Relaxed structures: CuAlO2

In CuAlO2, one Al atom in 7 was replaced by Si, Ge or Cd. All runs used one cell of 28 atoms, in which the atoms and the lattice relaxed.

Si substituting for Al in CuAlO2 (R-3m), 1 in 7, relaxed in PBEsol (Quantum ESPRESSO):
{"group": "R-3", "cell": {"a": 7.472, "c": 17.24}, "sites": [["Al", "18f", 0.0474, 0.81, 0.6664], ["Cu", "3b", 0, 0, 0.5], ["Cu", "18f", 0.0464, 0.8123, 0.167], ["O", "6c", 0, 0, 0.3907], ["O", "18f", 0.0446, 0.8203, 0.0553], ["O", "18f", 0.0478, 0.8092, 0.2774], ["Si", "3a", 0, 0, 0]]}

Ge substituting for Al in CuAlO2 (R-3m), 1 in 7, relaxed in PBEsol (Quantum ESPRESSO):
{"group": "R-3", "cell": {"a": 7.563, "c": 17.2}, "sites": [["Al", "18f", 0.0447, 0.8102, 0.6665], ["Cu", "3b", 0, 0, 0.5], ["Cu", "18f", 0.0492, 0.8049, 0.1679], ["Ge", "3a", 0, 0, 0], ["O", "6c", 0, 0, 0.3901], ["O", "18f", 0.0457, 0.8081, 0.2775], ["O", "18f", 0.0479, 0.8084, 0.0576]]}

Cd substituting for Al in CuAlO2 (R-3m), 1 in 7, spin-polarized, relaxed in PBEsol (Quantum ESPRESSO):
{"group": "R-3", "cell": {"a": 7.744, "c": 16.918}, "sites": [["Al", "18f", 0.043, 0.8095, 0.667], ["Cd", "3a", 0, 0, 0], ["Cu", "3b", 0, 0, 0.5], ["Cu", "18f", 0.0508, 0.7938, 0.1679], ["O", "6c", 0, 0, 0.3892], ["O", "18f", 0.0426, 0.8068, 0.2759], ["O", "18f", 0.0557, 0.7801, 0.0609]]}
